Computed properties of AlInP6O18 (P1)

This crystal was built from InP3O9 (Cc) by replacing 50% of the In by Al in an ordered pattern.

Method
PBE: plane-wave DFT (VASP), gave the structure
HSE06@PBE: hybrid DFT (GPAW), at the PBE geometry

Computing times, on virtual CPUs of a shared server
Method | k-points | One run
PBE (VASP) | 4×4×3 | not given
mBJ (VASP) | 4×4×3 | not given
HSE06@PBE (GPAW) | 2×2×2 | 7.2 min on 8 CPUs
One run is the wall time to compute the 26-atom cell from scratch, at fixed geometry with those k-points, plus any analysis of its bands, orbitals and charges, which differs between methods.

The formation energy's elemental references include orthorhombic P.

Properties
Property | PBE | HSE06@PBE
Band gap (eV) | 4.67 | 6.61
Formation energy (eV/atom) | −2.216 | n/a
Volume per atom (Å³) | 13.01 | n/a

In PBE the gap is indirect; the valence edge is mainly O p; the conduction edge is mainly In s and O s.

Stability
At 0 K, the machine-learned potential MACE-MPA-0 finds no imaginary vibration at the zone centre.

Structure
The crystal is triclinic (P1). Its primitive cell in POSCAR format:
AlInP6O18
1.0
7.4937 -0.0399 0.0064
4.6125 5.8309 0.0425
-5.2307 -2.455 7.6858
O P Al In
18 6 1 1
Direct
0.2217 0.608 0.7855
0.4536 0.3055 0.5825
0.305 0.728 0.6285
0.7636 0.2921 0.1595
0.2015 0.0731 0.3247
0.6005 0.6504 0.4052
0.6504 0.9246 0.3504
0.8947 0.8485 0.1995
0.1718 0.1454 0.8408
0.0711 0.3629 0.183
0.3716 0.031 0.6375
0.0512 0.9772 0.9988
0.3277 0.5104 0.1059
0.8075 0.9267 0.6808
0.8819 0.6792 0.8311
0.6313 0.553 0.8821
0.5918 0.2684 0.3118
0.9572 0.0796 0.5226
0.2124 0.0066 0.6677
0.9705 0.8011 0.8169
0.4215 0.5377 0.7234
0.0358 0.1815 0.1789
0.7771 0.0076 0.3371
0.5612 0.4493 0.249
0.5109 0.9849 0.4964
0.994 0.5048 0.003